Relaxed structures: K3Cl2I

Films of K3Cl2I with (11-20) faces were cut to different thicknesses. Each has the bulk's composition, and bare surfaces. Indices refer to the conventional cell of the ordered crystal (P-3m1). The in-plane lattice was held at the bulk's, and all atoms relaxed.

K3Cl2I (P-3m1), relaxed in PBEsol:
{"group": "P-3m1", "cell": {"a": 4.577, "c": 11.323}, "sites": [["Cl", "2d", "1/3", "2/3", 0.1531], ["I", "1b", 0, 0, 0.5], ["K", "1a", 0, 0, 0], ["K", "2d", "1/3", "2/3", 0.6935]]}

K3Cl2I (P-3m1), relaxed in r2SCAN:
{"group": "P-3m1", "cell": {"a": 4.632, "c": 11.381}, "sites": [["Cl", "2d", "1/3", "2/3", 0.1527], ["I", "1b", 0, 0, 0.5], ["K", "1a", 0, 0, 0], ["K", "2d", "1/3", "2/3", 0.6941]]}

K3Cl2I (P-3m1), relaxed in r2SCAN+D3(BJ):
{"group": "P-3m1", "cell": {"a": 4.591, "c": 11.262}, "sites": [["Cl", "2d", "1/3", "2/3", 0.1524], ["I", "1b", 0, 0, 0.5], ["K", "1a", 0, 0, 0], ["K", "2d", "1/3", "2/3", 0.6946]]}

The (11-20) surface of K3Cl2I (P-3m1), 4.6 Å film, relaxed in HSE06:
12
Lattice="11.5017 0 0 0 8.0752 0 0 0 15.2886" pbc="T T F"
I 5.751 4.038 6.104
K 3.677 1.081 6.715
Cl 9.639 1.451 6.744
K 0 4.038 6.715
Cl 1.862 6.624 6.744
K 7.824 6.994 6.715
Cl 1.862 2.587 8.545
Cl 9.639 5.488 8.545
K 0 0 8.574
K 7.824 2.957 8.574
K 3.677 5.119 8.574
I 5.751 0 9.185

The (11-20) surface of K3Cl2I (P-3m1), 4.6 Å film, relaxed in PBEsol:
12
Lattice="11.3233 0 0 0 7.9279 0 0 0 15.2886" pbc="T T F"
I 5.662 3.964 6.13
K 3.624 1.063 6.708
Cl 9.488 1.431 6.75
K 0 3.964 6.718
Cl 1.836 6.497 6.75
K 7.699 6.865 6.708
Cl 1.836 2.533 8.539
Cl 9.488 5.395 8.539
K 0 0 8.57
K 7.699 2.901 8.581
K 3.624 5.027 8.581
I 5.662 0 9.159

The (11-20) surface of K3Cl2I (P-3m1), 4.6 Å film, relaxed in r2SCAN:
12
Lattice="11.3787 0 0 0 8.0228 0 0 0 15.2886" pbc="T T F"
I 5.689 4.011 6.111
K 3.635 1.073 6.681
Cl 9.54 1.446 6.748
K 0 4.011 6.679
Cl 1.838 6.577 6.748
K 7.743 6.949 6.681
Cl 1.838 2.566 8.54
Cl 9.54 5.457 8.54
K 0 0 8.609
K 7.743 2.938 8.608
K 3.635 5.085 8.608
I 5.689 0 9.178

The (11-20) surface of K3Cl2I (P-3m1), 4.6 Å film, relaxed in r2SCAN+D3(BJ):
12
Lattice="11.2778 0 0 0 7.9455 0 0 0 15.2886" pbc="T T F"
I 5.639 3.973 6.104
K 3.606 1.07 6.666
Cl 9.457 1.43 6.736
K 0 3.973 6.661
Cl 1.821 6.516 6.736
K 7.672 6.876 6.666
K 0 0 8.627
Cl 1.821 2.543 8.553
K 7.672 2.903 8.623
K 3.606 5.043 8.623
Cl 9.457 5.402 8.553
I 5.639 0 9.184

The (11-20) surface of K3Cl2I (P-3m1), 6.9 Å film, relaxed in HSE06:
18
Lattice="11.5017 0 0 0 8.0752 0 0 0 17.5772" pbc="T T F"
I 5.751 4.038 6.157
K 3.492 1.133 6.508
K 8.01 6.943 6.508
Cl 9.745 1.458 6.67
K 0 4.038 6.743
Cl 1.757 6.618 6.67
K 0 0 8.789
I 5.751 0 8.789
Cl 1.888 2.606 8.789
K 7.827 2.821 8.789
K 3.675 5.254 8.789
Cl 9.613 5.469 8.789
K 0 4.038 10.834
Cl 9.745 1.458 10.907
Cl 1.757 6.618 10.907
K 3.492 1.133 11.069
K 8.01 6.943 11.069
I 5.751 4.038 11.42

The (11-20) surface of K3Cl2I (P-3m1), 6.9 Å film, relaxed in PBEsol:
18
Lattice="11.3233 0 0 0 7.9279 0 0 0 17.5772" pbc="T T F"
I 5.662 3.964 6.207
K 3.443 1.12 6.535
K 7.88 6.808 6.535
Cl 9.587 1.431 6.7
Cl 1.736 6.497 6.7
K 0 3.964 6.771
K 0 0 8.789
I 5.662 0 8.789
Cl 1.86 2.555 8.789
K 7.707 2.77 8.789
K 3.616 5.157 8.789
Cl 9.464 5.373 8.789
K 0 3.964 10.806
Cl 9.587 1.431 10.877
Cl 1.736 6.497 10.877
K 3.443 1.12 11.043
K 7.88 6.808 11.043
I 5.662 3.964 11.37

The (11-20) surface of K3Cl2I (P-3m1), 6.9 Å film, relaxed in r2SCAN:
18
Lattice="11.3787 0 0 0 8.0228 0 0 0 17.5772" pbc="T T F"
I 5.689 4.011 6.164
K 3.451 1.136 6.499
K 7.927 6.887 6.499
Cl 9.64 1.448 6.682
K 0 4.011 6.742
Cl 1.739 6.575 6.682
K 0 0 8.789
I 5.689 0 8.789
Cl 1.869 2.587 8.789
K 7.745 2.804 8.789
K 3.633 5.219 8.789
Cl 9.51 5.436 8.789
K 0 4.011 10.835
Cl 9.64 1.448 10.895
Cl 1.739 6.575 10.895
K 3.451 1.136 11.078
K 7.927 6.887 11.078
I 5.689 4.011 11.413

The (11-20) surface of K3Cl2I (P-3m1), 6.9 Å film, relaxed in r2SCAN+D3(BJ):
18
Lattice="11.2778 0 0 0 7.9455 0 0 0 17.5772" pbc="T T F"
I 5.639 3.973 6.162
K 3.425 1.134 6.49
K 7.853 6.812 6.49
Cl 9.551 1.432 6.676
K 0 3.973 6.735
Cl 1.727 6.514 6.676
K 0 0 8.789
I 5.639 0 8.789
Cl 1.854 2.562 8.789
K 7.676 2.778 8.789
K 3.602 5.168 8.789
Cl 9.424 5.384 8.789
K 0 3.973 10.842
Cl 9.551 1.432 10.901
Cl 1.727 6.514 10.901
K 3.425 1.134 11.087
K 7.853 6.812 11.087
I 5.639 3.973 11.415

The (11-20) surface of K3Cl2I (P-3m1), 9.2 Å film, relaxed in HSE06:
24
Lattice="11.5017 0 0 0 8.0752 0 0 0 19.8657" pbc="T T F"
I 5.751 4.038 6.058
K 3.483 1.171 6.519
K 8.019 6.904 6.519
Cl 9.788 1.413 6.675
Cl 1.714 6.662 6.675
K 0 4.038 6.752
K 7.858 2.803 8.599
K 3.643 5.272 8.599
I 5.751 0 8.738
Cl 1.868 2.626 8.743
Cl 9.634 5.449 8.743
K 0 0 8.803
Cl 9.634 1.411 11.123
K 0 4.038 11.063
I 5.751 4.038 11.128
Cl 1.868 6.664 11.123
K 3.643 1.235 11.267
K 7.858 6.84 11.267
K 0 0 13.114
Cl 1.714 2.624 13.19
Cl 9.788 5.451 13.19
K 8.019 2.866 13.347
K 3.483 5.209 13.347
I 5.751 0 13.808

The (11-20) surface of K3Cl2I (P-3m1), 9.2 Å film, relaxed in PBEsol:
24
Lattice="11.3233 0 0 0 7.9279 0 0 0 19.8657" pbc="T T F"
I 5.662 3.964 6.145
K 3.433 1.156 6.564
K 7.89 6.772 6.564
Cl 9.638 1.384 6.72
Cl 1.685 6.543 6.72
K 0 3.964 6.799
K 7.747 2.747 8.637
K 3.577 5.181 8.637
K 0 0 8.83
I 5.662 0 8.762
Cl 1.84 2.573 8.773
Cl 9.483 5.355 8.773
K 0 3.964 11.036
Cl 9.483 1.391 11.093
I 5.662 3.964 11.104
Cl 1.84 6.537 11.093
K 3.577 1.217 11.228
K 7.747 6.711 11.228
K 0 0 13.067
Cl 1.685 2.579 13.146
Cl 9.638 5.348 13.146
K 7.89 2.808 13.302
K 3.433 5.12 13.302
I 5.662 0 13.721

The (11-20) surface of K3Cl2I (P-3m1), 9.2 Å film, relaxed in r2SCAN:
24
Lattice="11.3787 0 0 0 8.0228 0 0 0 19.8657" pbc="T T F"
I 5.689 4.011 6.093
K 3.433 1.171 6.511
K 7.945 6.852 6.511
Cl 9.696 1.401 6.696
Cl 1.683 6.621 6.696
K 0 4.011 6.758
K 7.786 2.779 8.635
K 3.592 5.244 8.635
I 5.689 0 8.736
K 0 0 8.838
Cl 1.85 2.603 8.768
Cl 9.529 5.419 8.768
K 0 4.011 11.027
Cl 9.529 1.408 11.098
I 5.689 4.011 11.13
Cl 1.85 6.615 11.098
K 3.592 1.233 11.231
K 7.786 6.79 11.231
K 0 0 13.108
Cl 1.683 2.61 13.17
Cl 9.696 5.413 13.17
K 7.945 2.841 13.354
K 3.433 5.182 13.354
I 5.689 0 13.773

The (11-20) surface of K3Cl2I (P-3m1), 9.2 Å film, relaxed in r2SCAN+D3(BJ):
24
Lattice="11.2778 0 0 0 7.9455 0 0 0 19.8657" pbc="T T F"
I 5.639 3.973 6.105
K 3.405 1.166 6.51
K 7.873 6.779 6.51
Cl 9.612 1.385 6.693
Cl 1.666 6.561 6.693
K 0 3.973 6.76
K 7.722 2.75 8.648
K 3.556 5.196 8.648
I 5.639 0 8.742
K 0 0 8.848
Cl 1.835 2.576 8.782
Cl 9.443 5.37 8.782
K 0 3.973 11.018
Cl 9.443 1.397 11.084
I 5.639 3.973 11.124
Cl 1.835 6.549 11.084
K 3.556 1.223 11.217
K 7.722 6.722 11.217
K 0 0 13.106
Cl 1.666 2.588 13.172
Cl 9.612 5.358 13.172
K 7.873 2.806 13.356
K 3.405 5.139 13.356
I 5.639 0 13.76

The (11-20) surface of K3Cl2I (P-3m1), 11.4 Å film, relaxed in HSE06:
30
Lattice="11.5017 0 0 0 8.0752 0 0 0 22.1543" pbc="T T F"
I 5.751 4.038 6.057
K 3.472 1.182 6.478
K 8.03 6.893 6.478
Cl 9.795 1.406 6.649
Cl 1.707 6.67 6.649
K 0 4.038 6.725
K 7.873 2.776 8.616
K 3.628 5.299 8.616
I 5.751 0 8.676
Cl 1.846 2.644 8.747
Cl 9.656 5.431 8.747
K 0 0 8.807
K 3.545 1.276 11.077
Cl 9.69 1.412 11.077
K 0 4.038 11.077
I 5.751 4.038 11.077
Cl 1.811 6.663 11.077
K 7.957 6.799 11.077
K 0 0 13.348
Cl 1.846 2.644 13.407
Cl 9.656 5.431 13.407
I 5.751 0 13.478
K 7.873 2.776 13.538
K 3.628 5.299 13.538
K 0 4.038 15.429
Cl 9.795 1.406 15.505
Cl 1.707 6.67 15.505
K 3.472 1.182 15.677
K 8.03 6.893 15.677
I 5.751 4.038 16.097

The (11-20) surface of K3Cl2I (P-3m1), 11.4 Å film, relaxed in PBEsol:
30
Lattice="11.3233 0 0 0 7.9279 0 0 0 22.1543" pbc="T T F"
I 5.662 3.964 6.166
K 3.425 1.168 6.551
K 7.899 6.76 6.551
Cl 9.642 1.375 6.712
Cl 1.681 6.553 6.712
K 0 3.964 6.78
I 5.662 0 8.734
K 7.762 2.721 8.671
K 3.562 5.206 8.671
K 0 0 8.848
Cl 1.811 2.595 8.788
Cl 9.512 5.333 8.788
K 3.483 1.258 11.077
Cl 9.533 1.391 11.077
K 0 3.964 11.077
I 5.662 3.964 11.077
Cl 1.79 6.536 11.077
K 7.84 6.67 11.077
K 0 0 13.306
I 5.662 0 13.42
Cl 1.811 2.595 13.366
Cl 9.512 5.333 13.366
K 7.762 2.721 13.483
K 3.562 5.206 13.483
Cl 9.642 1.375 15.442
K 0 3.964 15.375
Cl 1.681 6.553 15.442
K 3.425 1.168 15.603
K 7.899 6.76 15.603
I 5.662 3.964 15.989

The (11-20) surface of K3Cl2I (P-3m1), 11.4 Å film, relaxed in r2SCAN:
30
Lattice="11.3787 0 0 0 8.0228 0 0 0 22.1543" pbc="T T F"
I 5.689 4.011 6.095
K 3.423 1.186 6.487
K 7.955 6.837 6.487
Cl 9.702 1.39 6.672
K 0 4.011 6.726
Cl 1.677 6.632 6.672
K 7.804 2.754 8.647
K 3.575 5.269 8.647
I 5.689 0 8.693
K 0 0 8.84
Cl 1.817 2.627 8.771
Cl 9.562 5.396 8.771
K 3.504 1.271 11.077
Cl 9.576 1.409 11.077
K 0 4.011 11.077
I 5.689 4.011 11.077
Cl 1.802 6.614 11.077
K 7.875 6.752 11.077
K 0 0 13.315
Cl 1.817 2.627 13.383
Cl 9.562 5.396 13.383
I 5.689 0 13.462
K 7.804 2.754 13.507
K 3.575 5.269 13.507
K 0 4.011 15.428
Cl 9.702 1.39 15.482
Cl 1.677 6.632 15.482
K 3.423 1.186 15.668
K 7.955 6.837 15.668
I 5.689 4.011 16.059

The (11-20) surface of K3Cl2I (P-3m1), 11.4 Å film, relaxed in r2SCAN+D3(BJ):
30
Lattice="11.2778 0 0 0 7.9455 0 0 0 22.1543" pbc="T T F"
I 5.639 3.973 6.12
K 3.395 1.182 6.497
K 7.883 6.763 6.497
Cl 9.617 1.373 6.68
K 0 3.973 6.729
Cl 1.66 6.573 6.68
I 5.639 0 8.711
K 7.741 2.726 8.667
K 3.537 5.219 8.667
Cl 1.796 2.603 8.788
Cl 9.481 5.342 8.788
K 0 0 8.858
K 3.469 1.261 11.077
Cl 9.488 1.397 11.077
K 0 3.973 11.077
I 5.639 3.973 11.077
Cl 1.79 6.548 11.077
K 7.809 6.685 11.077
K 0 0 13.297
I 5.639 0 13.443
Cl 1.796 2.603 13.367
Cl 9.481 5.342 13.367
K 7.741 2.726 13.487
K 3.537 5.219 13.487
K 0 3.973 15.426
Cl 9.617 1.373 15.475
Cl 1.66 6.573 15.475
K 3.395 1.182 15.657
K 7.883 6.763 15.657
I 5.639 3.973 16.035
